Relaxed structures: In2GaAlO6

In In2GaAlO6, one O atom in 24 (next to 1 Al) was replaced by N, S or Cl. All runs used one cell of 40 atoms, in which the atoms and the lattice relaxed.

N substituting for O (next to 1 Al) in In2GaAlO6 (P-6m2), 1 in 24, spin-polarized, relaxed in LDA (Quantum ESPRESSO):
{"group": "P3m1", "cell": {"a": 6.521, "c": 11.895}, "sites": [["Al", "1a", 0, 0, 0.9973], ["Al", "3d", 0.5001, 0.0002, 0.9996], ["Ga", "1b", "1/3", "2/3", 0.5005], ["Ga", "3d", 0.3339, 0.167, 0.5009], ["In", "1c", "2/3", "1/3", 0.2442], ["In", "1c", "2/3", "1/3", 0.7516], ["In", "3d", 0.1659, 0.3318, 0.2474], ["In", "3d", 0.1669, 0.3338, 0.7544], ["N", "1a", 0, 0, 0.1566], ["O", "1a", 0, 0, 0.8423], ["O", "1b", "1/3", "2/3", 0.3342], ["O", "1b", "1/3", "2/3", 0.6651], ["O", "1c", "2/3", "1/3", 0.0006], ["O", "1c", "2/3", "1/3", 0.505], ["O", "3d", 0.0012, 0.5006, 0.1566], ["O", "3d", 0.167, 0.3339, 0.4997], ["O", "3d", 0.1679, 0.3358, 0.9972], ["O", "3d", 0.331, 0.1655, 0.6651], ["O", "3d", 0.3391, 0.1695, 0.3374], ["O", "3d", 0.501, 0.0021, 0.8426]]}

S substituting for O (next to 1 Al) in In2GaAlO6 (P-6m2), 1 in 24, relaxed in LDA (Quantum ESPRESSO):
{"group": "P3m1", "cell": {"a": 6.545, "c": 12.118}, "sites": [["Al", "1a", 0, 0, 0.9743], ["Al", "3d", 0.0019, 0.5009, 0.999], ["Ga", "1b", "1/3", "2/3", 0.5077], ["Ga", "3d", 0.3361, 0.1681, 0.5027], ["In", "1c", "2/3", "1/3", 0.237], ["In", "1c", "2/3", "1/3", 0.7485], ["In", "3d", 0.1683, 0.3366, 0.7527], ["In", "3d", 0.1727, 0.3454, 0.2622], ["O", "1a", 0, 0, 0.8302], ["O", "1b", "1/3", "2/3", 0.345], ["O", "1b", "1/3", "2/3", 0.6656], ["O", "1c", "2/3", "1/3", 0.0029], ["O", "1c", "2/3", "1/3", 0.5116], ["O", "3d", 0.0091, 0.5046, 0.1571], ["O", "3d", 0.1672, 0.3344, 0.5], ["O", "3d", 0.1677, 0.3353, 0.9877], ["O", "3d", 0.3293, 0.1646, 0.6642], ["O", "3d", 0.3474, 0.1737, 0.3419], ["O", "3d", 0.5028, 0.0055, 0.8403], ["S", "1a", 0, 0, 0.1535]]}

Cl substituting for O (next to 1 Al) in In2GaAlO6 (P-6m2), 1 in 24, relaxed in LDA (Quantum ESPRESSO):
{"group": "P3m1", "cell": {"a": 6.548, "c": 12.219}, "sites": [["Al", "1a", 0, 0, 0.9692], ["Al", "3d", 0.002, 0.501, 0.9991], ["Cl", "1a", 0, 0, 0.1497], ["Ga", "1b", "1/3", "2/3", 0.5102], ["Ga", "3d", 0.3356, 0.1678, 0.5035], ["In", "1c", "2/3", "1/3", 0.2354], ["In", "1c", "2/3", "1/3", 0.7534], ["In", "3d", 0.1685, 0.337, 0.7509], ["In", "3d", 0.1755, 0.3509, 0.266], ["O", "1a", 0, 0, 0.8275], ["O", "1b", "1/3", "2/3", 0.3495], ["O", "1b", "1/3", "2/3", 0.6661], ["O", "1c", "2/3", "1/3", 0.0051], ["O", "1c", "2/3", "1/3", 0.5015], ["O", "3d", 0.0139, 0.5069, 0.1573], ["O", "3d", 0.164, 0.328, 0.9911], ["O", "3d", 0.1663, 0.3325, 0.499], ["O", "3d", 0.3348, 0.1674, 0.6646], ["O", "3d", 0.3389, 0.1694, 0.3363], ["O", "3d", 0.501, 0.002, 0.8431]]}
